Computed properties of In3PBi2 (P4/mmm)

This crystal was built from In3PSb2 (P4/mmm; itself made from InSb by substitution) by replacing Sb by Bi.

We optimised the atoms and lattice with plane-wave r2SCAN in our DFT code, keeping the symmetry. For comparison we relaxed it with the hybrid HSE06 (our DFT code), PBEsol (our DFT code) and the machine-learned potential MACE-MPA-0.

Computing times, on virtual CPUs of a shared Intel Xeon server
Method | k-points | One run
r2SCAN (our DFT code) | 11×11×3 | 72 s on 1 CPU
r2SCAN (VASP) | 11×11×3 | not given
PBEsol (our DFT code) | 11×11×3 | 46 s on 1 CPU
OFR2 (VASP) | 11×11×3 | not given
LAK (VASP) | 11×11×3 | not given
HSE06 (our DFT code) | 9×9×3 | 74 s on 4 CPUs
MACE-MPA-0 | n/a | under 1 s on 1 CPU
One run is the wall time to compute the 6-atom cell from scratch, at fixed geometry with those k-points, plus any analysis of its bands, orbitals and charges, which differs between methods.

A machine-learned potential finds that this structure, once disturbed, distorts and gains at least 89 meV per atom. The formation energy's elemental references include orthorhombic P. HSE06 tends to make a metal's bands too wide and its moments too large, so a GGA is often nearer to measurement. The density of states is a broadened average over interpolated bands, and can be 20% or more from the value at the Fermi level itself.

The crystal is tetragonal (P4/mmm). Its primitive cell in POSCAR format:
In3PBi2
1.0
3.5552 0 0
0 3.5552 0
0 0 12.4381
P In Bi
1 3 2
Direct
0.5 0.5 0.5
0 0 0
0 0 0.3765
0 0 0.6235
0.5 0.5 0.1808
0.5 0.5 0.8192

At 0 K, PBEsol finds no imaginary vibration at the zone centre, though MACE-MPA-0 finds a vibration that is very soft or unstable. In r2SCAN it is unstable against its elements.

Property | r2SCAN | HSE06 | PBEsol | MACE-MPA-0
Formation energy (eV/atom) | 0.159 | 0.157 | 0.100 | 0.114
Volume per atom (Å³) | 26.20 | 26.01 | 25.24 | 27.03
Density of states at E_F (states/eV per atom) | 0.49 | 0.42 | 0.51 | n/a
Highest phonon at Γ (cm⁻¹) | n/a | n/a | 123 | 106

It has no band gap in r2SCAN, and the states at the Fermi level are mainly Bi p and P p. It has none in HSE06 either.